Computed properties of InGa2AlAs2N2 (Cm)

InGa2AlAs2N2 was built from InGa2AlN4 (Cm; itself made from GaN by substitution) by replacing 50% of the N by As in an ordered pattern.

The geometry is from r2SCAN (our DFT code, 500 eV cutoff) under symmetry constraints. Values from PBEsol (our DFT code) and the machine-learned potential PET-OMAD-S follow a separate relaxation.

Computing times, on virtual CPUs of a shared Intel Xeon (Granite Rapids) server
Method | k-points | One run
r2SCAN (our DFT code) | 11×7×11 | 2.4 min on 6 CPUs
r2SCAN (VASP) | 11×7×11 | not given
PBEsol (our DFT code) | 11×7×11 | 2.9 min on 4 CPUs
LAK (VASP) | 11×7×11 | not given
HSE06 (our DFT code) | 6×4×6 | 8.9 min on 2 CPUs
PET-OMAD-S | n/a | under 1 s on 1 CPU
One run is the wall time to compute the 8-atom cell from scratch, at fixed geometry with those k-points, plus any analysis of its bands, orbitals and charges, which differs between methods.

Property | r2SCAN | PBEsol | PET-OMAD-S
Formation energy (eV/atom) | −0.334 | −0.225 | −0.248
Volume per atom (Å³) | 17.45 | 17.36 | 17.43
Bulk modulus (GPa) | n/a | n/a | 97

It has no band gap in r2SCAN.

At 0 K, PBEsol finds no imaginary vibration at the zone centre. Its r2SCAN energy of mixing from InGa2AlN4 and InGa2AlAs4 in the Cm structure is +240 meV/atom.

{"space_group": "Cm (No. 8)", "abc_angstrom": [13.426, 3.692, 6.334], "angles": [90, 117.19, 90], "sites": [["N", "2a", 0.061, 0, 0.4056], ["N", "2a", 0.8173, 0, 0.4622], ["As", "2a", 0.5519, 0, 0.8797], ["As", "2a", 0.3206, 0, 0.0055], ["Al", "2a", 0.9816, 0, 0.5998], ["Ga", "2a", 0.5174, 0, 0.2257], ["Ga", "2a", 0.7499, 0, 0.1169], ["In", "2a", 0.2502, 0, 0.5547]]}

Al has 2 As at 2.43 and 2 N at 1.96 to 1.97 Å; In has 1 As at 2.57 and 3 N at 2.25 to 2.27 Å.